Relaxed structures: LiSrN

In LiSrN, every Sr atom was replaced by Ca or Ba. Each began in the structure of LiSrN, and the atoms and the lattice relaxed within its symmetry.

LiSrN (P42/mmc), relaxed in PBEsol+D3(BJ) (VASP):
{"group": "P4_2/mmc", "cell": {"a": 3.847, "c": 6.902}, "sites": [["Li", "2a", 0, 0, 0], ["N", "2c", 0, 0.5, 0], ["Sr", "2f", 0.5, 0.5, 0.25]]}

LiSrN (P42/mmc), relaxed in LDA (SIESTA):
{"group": "P4_2/mmc", "cell": {"a": 3.854, "c": 6.931}, "sites": [["Li", "2a", 0, 0, 0], ["N", "2c", 0, 0.5, 0], ["Sr", "2f", 0.5, 0.5, 0.25]]}

LiCaN (P42/mmc), relaxed in PBEsol+D3(BJ) (VASP):
{"group": "P4_2/mmc", "cell": {"a": 3.727, "c": 6.275}, "sites": [["Ca", "2f", 0.5, 0.5, 0.25], ["Li", "2a", 0, 0, 0], ["N", "2c", 0, 0.5, 0]]}

LiCaN (P42/mmc), relaxed in LDA (SIESTA):
{"group": "P4_2/mmc", "cell": {"a": 3.735, "c": 6.304}, "sites": [["Ca", "2f", 0.5, 0.5, 0.25], ["Li", "2a", 0, 0, 0], ["N", "2c", 0, 0.5, 0]]}

LiBaN (P42/mmc), relaxed in PBEsol (Quantum ESPRESSO):
{"group": "P4_2/mmc", "cell": {"a": 3.991, "c": 7.575}, "sites": [["Ba", "2f", 0.5, 0.5, 0.25], ["Li", "2a", 0, 0, 0], ["N", "2c", 0, 0.5, 0]]}

LiBaN (P42/mmc), relaxed in LDA (SIESTA):
{"group": "P4_2/mmc", "cell": {"a": 3.951, "c": 7.51}, "sites": [["Ba", "2f", 0.5, 0.5, 0.25], ["Li", "2a", 0, 0, 0], ["N", "2c", 0, 0.5, 0]]}

LiBaN (P42/mmc), held on the lattice of LiSrN, relaxed in LDA (SIESTA):
{"group": "P4_2/mmc", "cell": {"a": 3.854, "c": 6.931}, "sites": [["Ba", "2f", 0.5, 0.5, 0.25], ["Li", "2a", 0, 0, 0], ["N", "2c", 0, 0.5, 0]]}
